Trigonal Sc4IrCoNi2 from first principles

The starting structure is a calculated one from the Alexandria database (agm004800623).

Method
We optimised the atoms and lattice with plane-wave r2SCAN in our DFT code, keeping the symmetry. We then ran the hybrid HSE06 (our DFT code) on the result. For comparison we relaxed it with PBEsol (our DFT code) and the machine-learned potential MACE-MPA-0.

Computing times, on virtual CPUs of a shared AMD EPYC server
Method | k-points | One run
r2SCAN (our DFT code) | 10×10×10 | 1.9 min on 1 CPU
r2SCAN (VASP) | 10×10×10 | not given
PBEsol (our DFT code) | 10×10×10 | 67 s on 1 CPU
r2SCAN+rVV10 (our DFT code) | 10×10×10 | 89 s on 2 CPUs
HSE06 (our DFT code) | 10×10×10 | 96 s on 16 CPUs
MACE-MPA-0 | n/a | under 1 s on 1 CPU
One run is the wall time to compute the 8-atom cell from scratch, at fixed geometry with those k-points, plus any analysis of its bands, orbitals and charges, which differs between methods.

The properties listed below are for a state with no moment on Co or Ni. HSE06 tends to make a metal's bands too wide and its moments too large, so a GGA is often nearer to measurement. The density of states is a broadened average over interpolated bands, and can be 20% or more from the value at the Fermi level itself.

Properties
Property | r2SCAN | HSE06 | PBEsol | MACE-MPA-0
Formation energy (eV/atom) | −0.599 | n/a | −0.602 | −0.607
Volume per atom (Å³) | 15.70 | n/a | 15.33 | 16.04
Bulk modulus (GPa) | n/a | n/a | 137 | 127
Density of states at E_F (states/eV per atom) | 0.60 | 0.49 | 0.61 | n/a
Shear modulus (GPa) | n/a | n/a | 51 | 51
Debye temperature from elasticity (K) | n/a | n/a | 354 | 355
Highest phonon at Γ (cm⁻¹) | n/a | n/a | 279 | 234

It has no band gap in r2SCAN. It has none in HSE06 either.

Stability
At 0 K, PBEsol finds no imaginary vibration at the zone centre.

Structure
The crystal is trigonal, R-3m (No. 166, hexagonal axes), with a = 4.462 Å, c = 21.852 Å. Its sites are Sc 6c (0, 0, 0.1231), 6c (0, 0, 0.3733); Co 3a (0, 0, 0); Ni 6c (0, 0, 0.2502); Ir 3b (0, 0, 1/2).